Orthorhombic W3VSi4 from first principles

W3VSi4 was derived from Ti3VSi4 (Pmm2; itself made from TiSi by substitution) by replacing Ti by W.

The geometry is from r2SCAN (our DFT code, 500 eV cutoff) under symmetry constraints. Values from the hybrid HSE06 (our DFT code), PBEsol (our DFT code) and the machine-learned potential PET-OMat-S follow a separate relaxation.

Computing times, on virtual CPUs of a shared AMD EPYC server
Method | k-points | One run
r2SCAN (our DFT code) | 11×5×9 | 61 s on 1 CPU
r2SCAN (VASP) | 11×5×9 | not given
PBEsol (our DFT code) | 11×5×9 | 44 s on 1 CPU
r2SCAN+D3(BJ) (our DFT code) | 11×5×9 | 43 s on 1 CPU
MN15-L (VASP) | 11×5×9 | not given
HSE06 (our DFT code) | 9×4×7 | 68 s on 4 CPUs
PET-OMat-S | n/a | under 1 s on 1 CPU
PBEsol+DMFT (w2dynamics) | 10×8×4 | not given
One run is the wall time to compute the 8-atom cell from scratch, at fixed geometry with those k-points, plus any analysis of its bands, orbitals and charges, which differs between methods. DMFT's k-points and times are for primitive cells, which can have fewer atoms, and one run covers its bands and all the iterations of its loop.

A machine-learned potential finds that this structure, once disturbed, distorts and gains at least 164 meV per atom. HSE06 tends to make a metal's bands too wide and its moments too large, so a GGA is often nearer to measurement. The density of states is a broadened average over interpolated bands, and can be 20% or more from the value at the Fermi level itself.

Method | Formation energy (eV/atom) | Volume per atom (Å³) | Density of states at E_F (states/eV per atom) | Highest phonon at Γ (cm⁻¹)
r2SCAN | 0.095 | 13.90 | 0.59 | n/a
HSE06 | 0.082 | 13.84 | 0.46 | n/a
PBEsol | −0.022 | 13.83 | 0.62 | 406
PET-OMat-S | 0.053 | 14.19 | n/a | 400

It has no band gap in r2SCAN, and the states at the Fermi level are mainly W d and V d. It has none in HSE06 either. Dynamical mean-field theory (PBEsol+DMFT in w2dynamics; U = 4.9 eV and J = 0.64 eV on V d) describes the paramagnet at 600 K. Such results depend on U and J. The paramagnet is a Fermi liquid. It has a mass enhancement of 1.1 and no large unscreened d moment.

At 0 K, PBEsol finds it unstable, with imaginary vibration at the zone centre (down to 135i cm⁻¹). In r2SCAN it is unstable against its elements.

data_W3VSi4
_symmetry_space_group_name_H-M 'Pmmm'
_symmetry_Int_Tables_number 47
_cell_length_a 3.25
_cell_length_b 4.427
_cell_length_c 7.728
_cell_angle_alpha 90
_cell_angle_beta 90
_cell_angle_gamma 90
loop_
_atom_site_label
_atom_site_fract_x
_atom_site_fract_y
_atom_site_fract_z
Si1 0 0 0.2514
Si2 0.5 0.5 0.2578
W1 0.5 0 0.5
W2 0.5 0 0
W3 0 0.5 0
V1 0 0.5 0.5